Relaxed structures: C2H8ClNOSi

In C2H8ClNOSi, every Si atom was replaced by Ge, Sn or Pb. Each began in the structure of C2H8ClNOSi, and the atoms and the lattice relaxed within its symmetry.

C2H8ClNOSi (P-1), relaxed in r2SCAN+D3(BJ) (doubtful):
{"group": "P-1", "cell": {"a": 5.635, "b": 6.362, "c": 8.658, "alpha": 100.73, "beta": 102.51, "gamma": 95.06}, "sites": [["C", "2i", 0.2923, 0.7423, 0.0391], ["C", "2i", 0.3308, 0.0823, 0.231], ["Cl", "2i", 0.2858, 0.4066, 0.6402], ["H", "2i", 0.1508, 0.4976, 0.275], ["H", "2i", 0.1804, 0.8474, 0.4757], ["H", "2i", 0.2096, 0.8113, 0.9371], ["H", "2i", 0.2241, 0.5713, 0.0167], ["H", "2i", 0.2603, 0.1618, 0.1324], ["H", "2i", 0.279, 0.1562, 0.3404], ["H", "2i", 0.4698, 0.903, 0.7448], ["H", "2i", 0.4911, 0.7609, 0.057], ["N", "2i", 0.238, 0.8535, 0.1875], ["O", "2i", 0.0331, 0.1725, 0.8336], ["Si", "2i", 0.0582, 0.7033, 0.3195]]}

C2H8ClNOSi (P-1), relaxed in rVV10:
{"group": "P-1", "cell": {"a": 5.618, "b": 6.398, "c": 8.6, "alpha": 101.41, "beta": 103.02, "gamma": 94.29}, "sites": [["C", "2i", 0.2962, 0.7427, 0.0361], ["C", "2i", 0.3294, 0.0863, 0.231], ["Cl", "2i", 0.2857, 0.4091, 0.6376], ["H", "2i", 0.1596, 0.4991, 0.2773], ["H", "2i", 0.1831, 0.8506, 0.4817], ["H", "2i", 0.2107, 0.8104, 0.932], ["H", "2i", 0.2299, 0.5713, 0.013], ["H", "2i", 0.2546, 0.1637, 0.1302], ["H", "2i", 0.2767, 0.1611, 0.3422], ["H", "2i", 0.4688, 0.8964, 0.7437], ["H", "2i", 0.497, 0.7618, 0.0547], ["N", "2i", 0.2421, 0.8557, 0.1875], ["O", "2i", 0.0357, 0.1735, 0.8339], ["Si", "2i", 0.0615, 0.7038, 0.3229]]}

C2H8ClNOSi (P-1), relaxed in r2SCAN+rVV10:
{"group": "P-1", "cell": {"a": 5.595, "b": 6.344, "c": 8.628, "alpha": 100.75, "beta": 102.37, "gamma": 94.67}, "sites": [["C", "2i", 0.2929, 0.74, 0.0378], ["C", "2i", 0.3323, 0.0801, 0.2313], ["Cl", "2i", 0.2882, 0.4081, 0.6396], ["H", "2i", 0.1509, 0.4943, 0.2737], ["H", "2i", 0.1804, 0.8451, 0.4764], ["H", "2i", 0.2096, 0.8104, 0.9358], ["H", "2i", 0.2241, 0.5687, 0.0151], ["H", "2i", 0.2617, 0.1611, 0.1326], ["H", "2i", 0.2801, 0.1542, 0.3414], ["H", "2i", 0.4669, 0.907, 0.7449], ["H", "2i", 0.493, 0.7575, 0.0553], ["N", "2i", 0.2382, 0.8513, 0.1871], ["O", "2i", 0.0346, 0.1725, 0.8335], ["Si", "2i", 0.0581, 0.7014, 0.3195]]}

C2H8ClNOSi (P-1), relaxed in HSE06+D3(BJ):
{"group": "P-1", "cell": {"a": 5.698, "b": 6.409, "c": 8.692, "alpha": 100.91, "beta": 102.55, "gamma": 95.33}, "sites": [["C", "2i", 0.2926, 0.7448, 0.0423], ["C", "2i", 0.3277, 0.0828, 0.2317], ["Cl", "2i", 0.2774, 0.4034, 0.6384], ["H", "2i", 0.1543, 0.5023, 0.277], ["H", "2i", 0.1829, 0.8511, 0.4763], ["H", "2i", 0.2118, 0.8108, 0.9393], ["H", "2i", 0.2256, 0.5746, 0.02], ["H", "2i", 0.2577, 0.1615, 0.1337], ["H", "2i", 0.2763, 0.1562, 0.3407], ["H", "2i", 0.475, 0.9004, 0.7437], ["H", "2i", 0.4893, 0.7642, 0.0611], ["N", "2i", 0.2361, 0.8559, 0.1882], ["O", "2i", 0.0264, 0.173, 0.832], ["Si", "2i", 0.0612, 0.7057, 0.3211]]}

C2H8ClNOGe (P-1), relaxed in r2SCAN+D3(BJ):
{"group": "P-1", "cell": {"a": 5.759, "b": 6.469, "c": 8.869, "alpha": 103.3, "beta": 104.66, "gamma": 95.08}, "sites": [["C", "2i", 0.2936, 0.7317, 0.0354], ["C", "2i", 0.3378, 0.0848, 0.2152], ["Cl", "2i", 0.2739, 0.404, 0.6331], ["Ge", "2i", 0.0845, 0.7032, 0.3378], ["H", "2i", 0.1797, 0.4965, 0.2869], ["H", "2i", 0.197, 0.786, 0.9319], ["H", "2i", 0.2144, 0.8723, 0.4927], ["H", "2i", 0.229, 0.562, 0.0177], ["H", "2i", 0.2422, 0.1466, 0.1154], ["H", "2i", 0.3058, 0.1694, 0.3274], ["H", "2i", 0.4678, 0.8899, 0.7719], ["H", "2i", 0.4877, 0.7522, 0.0467], ["N", "2i", 0.2597, 0.8561, 0.1846], ["O", "2i", 0.003, 0.1774, 0.8287]]}

C2H8ClNOGe (P-1), relaxed in rVV10:
{"group": "P-1", "cell": {"a": 5.763, "b": 6.463, "c": 8.825, "alpha": 104.12, "beta": 105.25, "gamma": 94.44}, "sites": [["C", "2i", 0.2946, 0.7297, 0.0325], ["C", "2i", 0.3385, 0.0914, 0.2133], ["Cl", "2i", 0.2772, 0.4002, 0.629], ["Ge", "2i", 0.0867, 0.7089, 0.3431], ["H", "2i", 0.1854, 0.4991, 0.2911], ["H", "2i", 0.1971, 0.7822, 0.9262], ["H", "2i", 0.2177, 0.884, 0.5017], ["H", "2i", 0.2294, 0.5592, 0.0151], ["H", "2i", 0.2417, 0.1502, 0.1102], ["H", "2i", 0.3058, 0.1802, 0.3266], ["H", "2i", 0.4653, 0.8834, 0.772], ["H", "2i", 0.4903, 0.7486, 0.0448], ["N", "2i", 0.2625, 0.8605, 0.1841], ["O", "2i", 0.0051, 0.173, 0.8293]]}

C2H8ClNOGe (P-1), relaxed in r2SCAN+rVV10:
{"group": "P-1", "cell": {"a": 5.716, "b": 6.445, "c": 8.817, "alpha": 103.28, "beta": 104.63, "gamma": 94.73}, "sites": [["C", "2i", 0.2933, 0.7305, 0.0344], ["C", "2i", 0.3375, 0.0844, 0.2158], ["Cl", "2i", 0.2766, 0.4061, 0.6325], ["Ge", "2i", 0.0841, 0.7023, 0.3377], ["H", "2i", 0.1799, 0.4943, 0.2855], ["H", "2i", 0.1969, 0.7864, 0.9304], ["H", "2i", 0.2134, 0.8717, 0.4938], ["H", "2i", 0.2279, 0.5604, 0.0162], ["H", "2i", 0.2422, 0.1474, 0.1154], ["H", "2i", 0.3046, 0.169, 0.3287], ["H", "2i", 0.4664, 0.8918, 0.7709], ["H", "2i", 0.4892, 0.75, 0.0462], ["N", "2i", 0.2582, 0.8552, 0.1843], ["O", "2i", 0.0066, 0.1768, 0.8293]]}

C2H8ClNOGe (P-1), relaxed in HSE06+D3(BJ):
{"group": "P-1", "cell": {"a": 5.813, "b": 6.52, "c": 8.918, "alpha": 103.47, "beta": 104.37, "gamma": 95.28}, "sites": [["C", "2i", 0.2948, 0.7343, 0.0374], ["C", "2i", 0.3348, 0.0833, 0.2158], ["Cl", "2i", 0.2689, 0.3997, 0.6308], ["Ge", "2i", 0.0847, 0.7034, 0.339], ["H", "2i", 0.18, 0.498, 0.2888], ["H", "2i", 0.199, 0.7864, 0.9341], ["H", "2i", 0.2156, 0.8723, 0.4926], ["H", "2i", 0.2327, 0.5654, 0.0195], ["H", "2i", 0.2402, 0.1449, 0.1173], ["H", "2i", 0.3021, 0.1667, 0.3274], ["H", "2i", 0.4727, 0.8891, 0.7712], ["H", "2i", 0.4869, 0.7564, 0.0484], ["N", "2i", 0.2589, 0.8567, 0.1848], ["O", "2i", 0.0045, 0.8205, 0.1735]]}

C2H8ClNOSn (P-1), relaxed in r2SCAN+D3(BJ):
{"group": "P-1", "cell": {"a": 5.63, "b": 6.815, "c": 8.796, "alpha": 75.88, "beta": 78.63, "gamma": 89.77}, "sites": [["C", "2i", 0.2909, 0.7174, 0.9877], ["C", "2i", 0.3252, 0.0436, 0.7986], ["Cl", "2i", 0.2795, 0.4125, 0.3878], ["H", "2i", 0.1921, 0.447, 0.7525], ["H", "2i", 0.1974, 0.7821, 0.0843], ["H", "2i", 0.2277, 0.5603, 0.0091], ["H", "2i", 0.2296, 0.8569, 0.4929], ["H", "2i", 0.2345, 0.1126, 0.8934], ["H", "2i", 0.2843, 0.1235, 0.6842], ["H", "2i", 0.4791, 0.9483, 0.2093], ["H", "2i", 0.4858, 0.7231, 0.9829], ["N", "2i", 0.247, 0.8317, 0.8341], ["O", "2i", 0.0162, 0.1811, 0.1629], ["Sn", "2i", 0.1152, 0.6778, 0.6613]]}

C2H8ClNOSn (P-1), relaxed in rVV10:
{"group": "P-1", "cell": {"a": 5.621, "b": 6.749, "c": 8.82, "alpha": 74.88, "beta": 78.14, "gamma": 89.63}, "sites": [["C", "2i", 0.2919, 0.7184, 0.9873], ["C", "2i", 0.3297, 0.0572, 0.7976], ["Cl", "2i", 0.2876, 0.4125, 0.3899], ["H", "2i", 0.1888, 0.4511, 0.7528], ["H", "2i", 0.1983, 0.7805, 0.0863], ["H", "2i", 0.2253, 0.8753, 0.4847], ["H", "2i", 0.2278, 0.5585, 0.0078], ["H", "2i", 0.2401, 0.1247, 0.8947], ["H", "2i", 0.2885, 0.1425, 0.6828], ["H", "2i", 0.4722, 0.9362, 0.2121], ["H", "2i", 0.489, 0.7236, 0.9811], ["N", "2i", 0.2486, 0.8412, 0.8328], ["O", "2i", 0.0213, 0.1698, 0.1631], ["Sn", "2i", 0.1135, 0.6879, 0.657]]}

C2H8ClNOSn (P-1), relaxed in r2SCAN+rVV10:
{"group": "P-1", "cell": {"a": 5.585, "b": 6.807, "c": 8.73, "alpha": 75.65, "beta": 79.01, "gamma": 89.14}, "sites": [["C", "2i", 0.2903, 0.7152, 0.9901], ["C", "2i", 0.3251, 0.0425, 0.7995], ["Cl", "2i", 0.2821, 0.4123, 0.3893], ["H", "2i", 0.1927, 0.4465, 0.7549], ["H", "2i", 0.1964, 0.7806, 0.0871], ["H", "2i", 0.2261, 0.8586, 0.4905], ["H", "2i", 0.2265, 0.5583, 0.0115], ["H", "2i", 0.2347, 0.1119, 0.895], ["H", "2i", 0.283, 0.1238, 0.684], ["H", "2i", 0.4774, 0.952, 0.2079], ["H", "2i", 0.4868, 0.7189, 0.9864], ["N", "2i", 0.2459, 0.8311, 0.835], ["O", "2i", 0.0191, 0.179, 0.1635], ["Sn", "2i", 0.1158, 0.6786, 0.6605]]}

C2H8ClNOSn (P-1), relaxed in HSE06+D3(BJ):
{"group": "P-1", "cell": {"a": 5.643, "b": 6.832, "c": 8.856, "alpha": 104.78, "beta": 101.02, "gamma": 90.02}, "sites": [["C", "2i", 0.2922, 0.7165, 0.0148], ["C", "2i", 0.3237, 0.0442, 0.2014], ["Cl", "2i", 0.2758, 0.4086, 0.6094], ["H", "2i", 0.1964, 0.4506, 0.2513], ["H", "2i", 0.1981, 0.7768, 0.9177], ["H", "2i", 0.2311, 0.8596, 0.5076], ["H", "2i", 0.2321, 0.5588, 0.9943], ["H", "2i", 0.233, 0.1118, 0.1075], ["H", "2i", 0.2832, 0.1258, 0.3154], ["H", "2i", 0.4814, 0.9459, 0.7913], ["H", "2i", 0.4863, 0.7244, 0.0188], ["N", "2i", 0.2468, 0.8329, 0.1666], ["O", "2i", 0.0104, 0.1824, 0.8346], ["Sn", "2i", 0.1137, 0.6805, 0.34]]}

C2H8ClNOPb (P-1), relaxed in rVV10:
{"group": "P-1", "cell": {"a": 5.1, "b": 5.825, "c": 12.057, "alpha": 101.38, "beta": 94.16, "gamma": 93.97}, "sites": [["C", "2i", 0.2465, 0.6408, 0.9337], ["C", "2i", 0.2539, 0.9891, 0.8489], ["Cl", "2i", 0.2777, 0.1826, 0.5768], ["H", "2i", 0.1421, 0.4685, 0.929], ["H", "2i", 0.146, 0.0694, 0.7865], ["H", "2i", 0.192, 0.7186, 0.2427], ["H", "2i", 0.2388, 0.2405, 0.4762], ["H", "2i", 0.2406, 0.7499, 0.0192], ["H", "2i", 0.2524, 0.1006, 0.934], ["H", "2i", 0.4527, 0.6216, 0.9156], ["H", "2i", 0.4584, 0.9679, 0.8283], ["N", "2i", 0.1188, 0.7569, 0.8486], ["O", "2i", 0.1541, 0.215, 0.1297], ["Pb", "2i", 0.1817, 0.4512, 0.3063]]}

C2H8ClNOPb (P-1), relaxed in r2SCAN+rVV10:
{"group": "P-1", "cell": {"a": 5.087, "b": 5.787, "c": 12.085, "alpha": 100.96, "beta": 94.49, "gamma": 93.8}, "sites": [["C", "2i", 0.2476, 0.6333, 0.9322], ["C", "2i", 0.2585, 0.9854, 0.8517], ["Cl", "2i", 0.2781, 0.1864, 0.5793], ["H", "2i", 0.1406, 0.4624, 0.9271], ["H", "2i", 0.1526, 0.0704, 0.7907], ["H", "2i", 0.1885, 0.7074, 0.2425], ["H", "2i", 0.2378, 0.2356, 0.478], ["H", "2i", 0.2436, 0.7408, 0.0171], ["H", "2i", 0.2562, 0.0922, 0.9367], ["H", "2i", 0.4527, 0.6116, 0.9142], ["H", "2i", 0.4623, 0.9642, 0.8319], ["N", "2i", 0.122, 0.7537, 0.8488], ["O", "2i", 0.1467, 0.2165, 0.1297], ["Pb", "2i", 0.1758, 0.4398, 0.3035]]}

C2H8ClNOPb (P-1), relaxed in HSE06+D3(BJ):
{"group": "P-1", "cell": {"a": 5.123, "b": 5.885, "c": 12.239, "alpha": 100.25, "beta": 94.93, "gamma": 93.96}, "sites": [["C", "2i", 0.2449, 0.6408, 0.9334], ["C", "2i", 0.2494, 0.985, 0.8527], ["Cl", "2i", 0.2805, 0.1859, 0.5779], ["H", "2i", 0.1437, 0.4704, 0.9282], ["H", "2i", 0.1449, 0.067, 0.791], ["H", "2i", 0.1783, 0.7019, 0.2416], ["H", "2i", 0.2377, 0.7433, 0.0168], ["H", "2i", 0.24, 0.2334, 0.4781], ["H", "2i", 0.2451, 0.0908, 0.9354], ["H", "2i", 0.4495, 0.6248, 0.9173], ["H", "2i", 0.4527, 0.9676, 0.8348], ["N", "2i", 0.1177, 0.757, 0.8506], ["O", "2i", 0.1481, 0.2208, 0.1312], ["Pb", "2i", 0.1714, 0.4366, 0.3008]]}

C2H8ClNOGe (P-1), held on the lattice of C2H8ClNOSi, relaxed in r2SCAN+D3(BJ):
{"group": "P-1", "cell": {"a": 5.626, "b": 6.366, "c": 8.654, "alpha": 100.72, "beta": 102.31, "gamma": 94.87}, "sites": [["C", "2i", 0.2902, 0.7386, 0.031], ["C", "2i", 0.3377, 0.0809, 0.2196], ["Cl", "2i", 0.3022, 0.4133, 0.6297], ["Ge", "2i", 0.0647, 0.6928, 0.3332], ["H", "2i", 0.1532, 0.4818, 0.2767], ["H", "2i", 0.19, 0.8507, 0.4885], ["H", "2i", 0.203, 0.8063, 0.9291], ["H", "2i", 0.22, 0.5685, 0.0112], ["H", "2i", 0.2561, 0.16, 0.1229], ["H", "2i", 0.2976, 0.1563, 0.3331], ["H", "2i", 0.464, 0.9039, 0.7657], ["H", "2i", 0.488, 0.7532, 0.0429], ["N", "2i", 0.2465, 0.8532, 0.1814], ["O", "2i", 0.0217, 0.1702, 0.8315]]}

C2H8ClNOGe (P-1), held on the lattice of C2H8ClNOSi, relaxed in rVV10:
{"group": "P-1", "cell": {"a": 5.615, "b": 6.401, "c": 8.597, "alpha": 101.5, "beta": 103.0, "gamma": 94.16}, "sites": [["C", "2i", 0.2919, 0.7363, 0.0276], ["C", "2i", 0.3388, 0.0842, 0.2189], ["Cl", "2i", 0.3052, 0.4138, 0.6272], ["Ge", "2i", 0.0673, 0.6955, 0.3365], ["H", "2i", 0.159, 0.483, 0.2772], ["H", "2i", 0.1934, 0.8574, 0.496], ["H", "2i", 0.2035, 0.8018, 0.9228], ["H", "2i", 0.2217, 0.5662, 0.0079], ["H", "2i", 0.2558, 0.1612, 0.1193], ["H", "2i", 0.298, 0.1624, 0.3338], ["H", "2i", 0.4605, 0.9009, 0.7645], ["H", "2i", 0.4919, 0.7495, 0.0409], ["N", "2i", 0.2489, 0.8555, 0.1804], ["O", "2i", 0.0255, 0.1676, 0.8334]]}

C2H8ClNOGe (P-1), held on the lattice of C2H8ClNOSi, relaxed in r2SCAN+rVV10:
{"group": "P-1", "cell": {"a": 5.597, "b": 6.342, "c": 8.62, "alpha": 100.67, "beta": 102.29, "gamma": 94.72}, "sites": [["C", "2i", 0.2911, 0.737, 0.0305], ["C", "2i", 0.3385, 0.0802, 0.2203], ["Cl", "2i", 0.3052, 0.4144, 0.6301], ["Ge", "2i", 0.0644, 0.6919, 0.3329], ["H", "2i", 0.1524, 0.4793, 0.2757], ["H", "2i", 0.1894, 0.8502, 0.489], ["H", "2i", 0.204, 0.8055, 0.928], ["H", "2i", 0.2206, 0.5663, 0.0105], ["H", "2i", 0.2576, 0.1605, 0.1232], ["H", "2i", 0.2974, 0.1556, 0.3343], ["H", "2i", 0.4619, 0.9056, 0.7644], ["H", "2i", 0.4902, 0.7514, 0.0429], ["N", "2i", 0.246, 0.852, 0.1812], ["O", "2i", 0.0238, 0.1702, 0.8325]]}

C2H8ClNOGe (P-1), held on the lattice of C2H8ClNOSi, relaxed in HSE06+D3(BJ):
{"group": "P-1", "cell": {"a": 5.675, "b": 6.41, "c": 8.695, "alpha": 100.99, "beta": 102.2, "gamma": 94.96}, "sites": [["C", "2i", 0.2905, 0.7399, 0.0329], ["C", "2i", 0.3356, 0.0806, 0.2188], ["Cl", "2i", 0.2949, 0.4092, 0.627], ["Ge", "2i", 0.0666, 0.6942, 0.3352], ["H", "2i", 0.1568, 0.4851, 0.2787], ["H", "2i", 0.1932, 0.8522, 0.4896], ["H", "2i", 0.203, 0.8043, 0.9305], ["H", "2i", 0.2224, 0.5707, 0.0139], ["H", "2i", 0.2531, 0.1582, 0.1228], ["H", "2i", 0.2968, 0.1565, 0.3321], ["H", "2i", 0.468, 0.9021, 0.7674], ["H", "2i", 0.4863, 0.7552, 0.0437], ["N", "2i", 0.2467, 0.8548, 0.1817], ["O", "2i", 0.0132, 0.1709, 0.8285]]}
